Crystal record: Ba3NiRu2Ir3Sb5As (P1)

This crystal was modelled from BaRuIrAs2 (I-4m2) by replacing 33.3% of the Ru by Ni in an ordered pattern, then replacing 83.3% of the As by Sb in an ordered pattern.

Method
r2SCAN: meta-GGA DFT, gave the structure
HSE06: hybrid DFT, at the r2SCAN geometry

Computing times, on virtual CPUs of a shared AMD EPYC server
Method | k-points | One run
r2SCAN | 6×6×6 | 4 min on 6 CPUs
r2SCAN+rVV10 | 6×6×6 | 4.5 min on 4 CPUs
HSE06 | 6×6×6 | 3.6 min on 16 CPUs
One run is the wall time to compute the 15-atom cell from scratch, at fixed geometry with those k-points, plus any analysis of its bands, orbitals and charges, which differs between methods.

The properties listed below are for a state with no moment on Ni. HSE06 tends to make a metal's bands too wide and its moments too large, so a GGA is often nearer to measurement. The density of states is a broadened average over interpolated bands, and can be 20% or more from the value at the Fermi level itself. The k-mesh alone can make changes of about 3% in the density of states, so its trend here is hardly resolved.

Structure
The crystal is triclinic (P1). Its primitive cell in POSCAR format:
Ba3NiRu2Ir3Sb5As
1.0
-0.0041 -0.003 6.1149
-3.9201 -5.3265 -3.0523
7.2879 -5.3157 3.0553
Sb As Ni Ru Ba Ir
5 1 1 2 3 3
Direct
0.3546 0.7011 0.9915
0.6973 0.7166 0.3282
0.0246 0.7195 0.6721
0.304 0.2927 0.671
0.9778 0.2883 0.3355
0.647 0.2927 0.0016
0.0534 0.4887 0.8414
0.4228 0.4884 0.1596
0.7492 0.5039 0.5029
0.0065 0.0158 0.0001
0.3407 0.004 0.3258
0.6654 0.0076 0.6743
0.5911 0.4827 0.8369
0.9097 0.4873 0.1582
0.2561 0.5105 0.5008

Properties
Property | r2SCAN | HSE06
Formation energy (eV/atom) | −0.582 | n/a
Volume per atom (Å³) | 24.33 | n/a
Density of states within 0.4 eV of E_F (states/eV per atom) | 0.56 | 0.45

It has no band gap in r2SCAN. It has none in HSE06 either.

Stability
At 0 K, the machine-learned potential PET-OMat-S finds it unstable, with imaginary vibration in a supercell of 60 atoms (down to 28i cm⁻¹). Its r2SCAN energy of mixing from Ba3NiRu2Ir3As6 and Ba3NiRu2Ir3Sb6 in the F222 structure is +4 meV/atom.